Cubic Zr6Pd6NiSi16 from first principles

The starting structure is that of Zr6Pd7Ga16 (Fm-3m), with the Pd on one of its sites replaced by Ni, and Ga replaced by Si.

Method
VASP relaxed the atoms and the lattice in PBE, with PBE PAW potentials (Si, Ni_pv, Zr_sv, Pd), a 520 eV cutoff, Gaussian smearing of 0.1 eV and 4×4×4 k-points along the computed cell's own vectors. The spins are collinear and spin–orbit coupling is left out, so no moment has an orbital part. An atom's moment is the part within a sphere round it, so the atoms' moments needn't add up to the cell's.

Computing times, on virtual CPUs of a shared server
Method | k-points | Work | Runs | Total CPU time
PBE (VASP) | 4×4×4 | 1 cell of 29 atoms, relaxed | 3 | 58 min
A total includes any relaxation, mostly from another method's geometry, and further runs for band edges, spin states, other properties or references, whose cells and meshes can differ.

A machine-learned potential finds that the relaxed structure, once disturbed, distorts and gains about 21 meV per atom or more. The PBE formation energy is against the pure elements, each relaxed by the same method, and has no fitted corrections. In a test on known compounds, such values lay typically 0.05 eV per atom from measured enthalpies, and over 0.18 in one case of ten. It doesn't show whether the crystal is stable against other compounds.

Structure
The crystal is cubic, Fm-3m (No. 225), with a = 12.212 Å. These and the sites are of the conventional cell, and the computed one has 29 atoms.

Element | Site | Position | Spin moment in PBE (μB)
Si | 32f | 0.1137, 0.1137, 0.1137 | 0.00
Si | 32f | 0.1599, 0.1599, 0.3401 | 0.00
Ni | 4a | 0, 0, 0 | 0.00
Zr | 24e | 0, 0, 0.2929 | 0.00
Pd | 24d | 0, 1/4, 1/4 | 0.00

Results
Net spin moment of the 29-atom cell: PBE gives 0.00 μB
Formation energy: PBE gives −0.395 eV/atom
Volume: PBE gives 15.70 Å³ per atom

In PBE the state given has no atom with a moment of 0.1 μB or more, and no gap or one of under 0.1 eV. Its spins started with sizes of 1.5 μB on Ni. The crystal was relaxed from a start with parallel spins. No antiparallel start was tried, and one might keep its moments. The relaxation kept the symmetry of the atoms and their starting spins. Any distortions of under 0.02 Å were then averaged out.